Relaxed structures from a DFT study of Ge on S's site in MoS2 (P63/mmc)

They can include metastable forms and reference structures, such as a clean host or a free molecule. Learned potentials proposed many of the starting structures, and made any amorphous part.

A periodic cell (GeMo18S35, charge +1, net moment 1 μB), relaxed in HSE06:
54
Lattice="9.5196 0 0 4.7598 8.2442 0 0 0 12.4361" pbc="T T T"
S 1.596 0.906 1.633
S 4.762 0.913 1.645
S 7.926 0.905 1.635
S 3.174 3.656 1.644
S 6.346 3.655 1.643
S 9.521 3.668 1.629
S 4.76 6.404 1.644
S 7.933 6.407 1.643
S 11.109 6.407 1.645
Mo 3.168 1.821 3.183
Mo 6.346 1.822 3.183
Mo 9.517 1.825 3.15
Mo 4.756 4.568 3.182
Mo 7.93 4.568 3.176
Mo 11.101 4.569 3.18
Mo 6.34 7.32 3.179
Mo 9.516 7.32 3.178
Mo 12.691 7.321 3.183
S 1.562 0.927 4.704
S 4.761 0.911 4.706
S 7.963 0.928 4.707
S 9.52 3.636 4.701
S 3.173 3.659 4.705
S 6.35 3.66 4.705
S 4.762 6.408 4.705
S 7.934 6.407 4.702
S 11.106 6.408 4.705
Ge 9.532 1.874 7.39
S 3.155 1.82 7.729
S 6.365 1.826 7.731
S 4.758 4.574 7.735
S 7.92 4.587 7.728
S 11.104 4.582 7.725
S 6.337 7.304 7.726
S 9.518 7.326 7.737
S 12.707 7.314 7.724
Mo 1.581 0.873 9.26
Mo 4.765 0.925 9.253
Mo 7.964 0.89 9.253
Mo 3.17 3.662 9.251
Mo 6.354 3.664 9.253
Mo 9.514 3.705 9.25
Mo 4.764 6.414 9.261
Mo 7.935 6.414 9.266
Mo 11.118 6.415 9.257
S 3.166 1.826 10.789
S 6.359 1.826 10.788
S 9.523 1.837 10.753
S 4.757 4.569 10.787
S 7.917 4.579 10.801
S 11.114 4.582 10.793
S 6.347 7.313 10.812
S 9.523 7.333 10.789
S 12.694 7.323 10.803

A periodic cell (GeMo18S35, charge +1, net moment 3 μB), relaxed in DD-RSH-CAM:
54
Lattice="9.5196 0 0 4.7598 8.2442 0 0 0 12.4361" pbc="T T T"
S 1.594 0.91 1.605
S 4.761 0.913 1.614
S 7.929 0.91 1.605
S 3.174 3.66 1.613
S 6.348 3.66 1.611
S 9.522 3.667 1.603
S 4.761 6.408 1.611
S 7.935 6.409 1.613
S 11.108 6.409 1.614
Mo 6.345 1.827 3.149
Mo 9.519 1.827 3.129
Mo 4.758 4.573 3.149
Mo 7.93 4.572 3.147
Mo 11.105 4.574 3.15
Mo 6.343 7.321 3.147
Mo 12.693 7.321 3.149
Mo 3.171 1.827 3.151
Mo 9.518 7.323 3.151
S 1.573 0.921 4.673
S 4.762 0.914 4.681
S 7.949 0.921 4.674
S 9.52 3.646 4.672
S 3.177 3.663 4.679
S 6.348 3.663 4.679
S 4.762 6.408 4.678
S 7.935 6.41 4.679
S 11.108 6.411 4.681
Ge 9.507 1.817 7.278
S 3.149 1.829 7.77
S 6.369 1.834 7.766
S 4.762 4.577 7.78
S 7.938 4.561 7.769
S 11.096 4.555 7.769
S 6.335 7.336 7.769
S 9.517 7.323 7.765
S 12.709 7.339 7.765
Mo 1.583 0.911 9.324
Mo 4.764 0.92 9.292
Mo 7.953 0.923 9.315
Mo 3.165 3.658 9.301
Mo 6.365 3.658 9.301
Mo 9.517 3.663 9.325
Mo 4.764 6.427 9.302
Mo 7.935 6.412 9.301
Mo 11.113 6.412 9.293
S 3.179 1.827 10.844
S 6.347 1.823 10.842
S 9.521 1.83 10.834
S 4.764 4.581 10.828
S 11.106 4.583 10.845
S 9.523 7.327 10.824
S 12.688 7.329 10.842
S 7.935 4.584 10.852
S 6.352 7.325 10.852

A periodic cell (GeMo18S35, net moment 2 μB), relaxed in DD-RSH-CAM:
54
Lattice="9.5196 0 0 4.7598 8.2442 0 0 0 12.4361" pbc="T T T"
S 1.594 0.912 1.609
S 4.763 0.915 1.615
S 7.931 0.912 1.61
S 3.176 3.662 1.615
S 6.348 3.662 1.614
S 9.523 3.667 1.608
S 4.762 6.409 1.614
S 7.935 6.41 1.614
S 11.11 6.411 1.615
Mo 3.171 1.827 3.149
Mo 9.519 1.827 3.135
Mo 4.758 4.574 3.149
Mo 7.931 4.573 3.147
Mo 11.105 4.574 3.149
Mo 6.344 7.322 3.147
Mo 9.518 7.323 3.148
Mo 12.692 7.322 3.15
Mo 6.345 1.827 3.15
S 1.577 0.919 4.679
S 4.762 0.914 4.679
S 7.949 0.922 4.68
S 9.521 3.649 4.679
S 3.176 3.662 4.681
S 6.349 3.663 4.681
S 4.764 6.409 4.68
S 7.936 6.41 4.679
S 11.108 6.41 4.68
Ge 9.463 1.78 7.465
S 6.333 1.825 7.747
S 12.682 7.319 7.749
S 3.171 1.839 7.76
S 4.762 4.578 7.768
S 7.942 4.565 7.767
S 11.112 4.566 7.763
S 6.344 7.339 7.765
S 9.517 7.322 7.776
Mo 1.628 0.93 9.307
Mo 4.764 0.925 9.3
Mo 7.907 0.905 9.293
Mo 6.354 3.648 9.288
Mo 3.175 3.661 9.297
Mo 9.548 3.69 9.313
Mo 4.754 6.423 9.286
Mo 7.935 6.412 9.3
Mo 11.117 6.408 9.3
S 3.187 1.837 10.847
S 6.338 1.839 10.837
S 9.52 1.828 10.784
S 4.77 4.584 10.813
S 7.931 4.576 10.837
S 11.12 4.584 10.848
S 6.342 7.326 10.832
S 9.517 7.322 10.826
S 12.7 7.314 10.835

A periodic cell (GeMo18S35, charge -1, net moment 1 μB), relaxed in DD-RSH-CAM:
54
Lattice="9.5196 0 0 4.7598 8.2442 0 0 0 12.4361" pbc="T T T"
S 1.591 0.912 1.593
S 4.762 0.914 1.596
S 7.933 0.912 1.594
S 3.175 3.66 1.597
S 6.348 3.66 1.596
S 9.522 3.663 1.592
S 4.761 6.408 1.596
S 7.934 6.408 1.595
S 11.109 6.409 1.596
Mo 3.17 1.824 3.132
Mo 6.346 1.825 3.132
Mo 9.518 1.825 3.123
Mo 4.758 4.572 3.131
Mo 7.932 4.571 3.13
Mo 11.104 4.572 3.131
Mo 6.343 7.322 3.13
Mo 9.518 7.321 3.13
Mo 12.691 7.321 3.131
S 1.579 0.917 4.668
S 4.762 0.912 4.664
S 7.945 0.917 4.669
S 3.176 3.66 4.665
S 6.349 3.66 4.664
S 9.521 3.651 4.668
S 4.762 6.408 4.664
S 7.936 6.409 4.662
S 11.108 6.409 4.663
Ge 9.524 1.832 7.587
S 3.176 1.826 7.758
S 6.344 1.828 7.755
S 4.76 4.576 7.76
S 7.927 4.584 7.766
S 11.107 4.58 7.761
S 6.351 7.314 7.763
S 9.52 7.324 7.784
S 12.691 7.321 7.756
Mo 1.633 0.889 9.301
Mo 4.768 0.927 9.304
Mo 7.906 0.898 9.298
Mo 3.183 3.666 9.288
Mo 6.344 3.664 9.29
Mo 9.523 3.715 9.303
Mo 4.762 6.406 9.29
Mo 7.932 6.41 9.31
Mo 11.122 6.411 9.305
S 3.186 1.842 10.835
S 6.341 1.843 10.837
S 9.524 1.83 10.767
S 4.758 4.573 10.824
S 7.91 4.576 10.837
S 11.127 4.579 10.835
S 6.335 7.304 10.836
S 9.523 7.325 10.83
S 12.705 7.31 10.836

A periodic cell (GeMo18S35, charge -2), relaxed in DD-RSH-CAM:
54
Lattice="9.5196 0 0 4.7598 8.2442 0 0 0 12.4361" pbc="T T T"
S 1.585 0.916 1.585
S 4.761 0.914 1.586
S 7.936 0.916 1.586
S 3.172 3.659 1.586
S 6.351 3.658 1.584
S 9.522 3.659 1.584
S 4.76 6.413 1.584
S 7.931 6.408 1.587
S 11.109 6.409 1.585
Mo 3.169 1.824 3.123
Mo 6.346 1.825 3.122
Mo 9.518 1.827 3.125
Mo 4.76 4.576 3.113
Mo 7.933 4.569 3.12
Mo 11.103 4.572 3.122
Mo 6.342 7.326 3.12
Mo 9.518 7.321 3.121
Mo 12.691 7.324 3.119
S 1.577 0.919 4.674
S 4.762 0.909 4.66
S 7.942 0.917 4.676
S 9.521 3.648 4.671
S 3.181 3.663 4.655
S 6.343 3.662 4.656
S 4.76 6.406 4.657
S 7.937 6.41 4.655
S 11.107 6.41 4.658
Ge 9.523 1.831 7.479
S 3.154 1.828 7.781
S 6.366 1.831 7.777
S 4.757 4.575 7.783
S 7.936 4.568 7.794
S 11.096 4.563 7.785
S 6.339 7.33 7.793
S 9.52 7.325 7.804
S 12.703 7.338 7.781
Mo 1.605 0.906 9.331
Mo 4.769 0.927 9.322
Mo 7.931 0.914 9.328
Mo 3.181 3.666 9.313
Mo 6.341 3.666 9.316
Mo 9.523 3.685 9.334
Mo 4.761 6.403 9.317
Mo 7.932 6.411 9.332
Mo 11.121 6.412 9.324
S 9.523 1.831 10.815
S 9.525 7.329 10.847
S 3.183 1.837 10.852
S 6.345 1.84 10.855
S 4.756 4.572 10.853
S 7.914 4.574 10.855
S 11.122 4.58 10.854
S 6.333 7.311 10.855
S 12.703 7.317 10.857

A periodic cell (GeMo18S35, charge +1, net moment 1 μB), relaxed in DD-RSH-CAM:
54
Lattice="9.5196 0 0 4.7598 8.2442 0 0 0 12.4361" pbc="T T T"
S 1.596 0.906 1.633
S 4.762 0.913 1.646
S 7.926 0.905 1.635
S 3.174 3.656 1.645
S 6.346 3.655 1.644
S 9.521 3.669 1.629
S 4.76 6.404 1.645
S 7.933 6.407 1.643
S 11.109 6.407 1.645
Mo 9.517 1.825 3.15
Mo 3.168 1.821 3.183
Mo 6.346 1.821 3.184
Mo 4.756 4.568 3.182
Mo 7.93 4.568 3.176
Mo 11.101 4.569 3.18
Mo 6.34 7.32 3.179
Mo 9.516 7.32 3.178
Mo 12.69 7.321 3.183
S 1.562 0.927 4.702
S 4.761 0.911 4.706
S 7.963 0.928 4.705
S 9.52 3.637 4.699
S 3.173 3.66 4.704
S 6.351 3.66 4.704
S 4.762 6.408 4.704
S 7.934 6.407 4.702
S 11.106 6.408 4.704
Ge 9.531 1.873 7.384
S 3.154 1.819 7.73
S 6.366 1.825 7.732
S 4.758 4.574 7.735
S 7.92 4.586 7.728
S 11.103 4.582 7.725
S 6.337 7.304 7.726
S 9.518 7.326 7.737
S 12.707 7.314 7.725
Mo 1.581 0.873 9.262
Mo 4.765 0.926 9.254
Mo 7.965 0.889 9.254
Mo 3.169 3.663 9.251
Mo 6.354 3.664 9.253
Mo 9.515 3.706 9.252
Mo 4.765 6.415 9.261
Mo 7.934 6.414 9.266
Mo 11.118 6.415 9.258
S 3.167 1.827 10.789
S 6.358 1.827 10.788
S 9.523 1.837 10.753
S 4.757 4.568 10.786
S 7.917 4.579 10.802
S 11.114 4.583 10.794
S 6.347 7.312 10.812
S 9.523 7.333 10.788
S 12.694 7.322 10.803
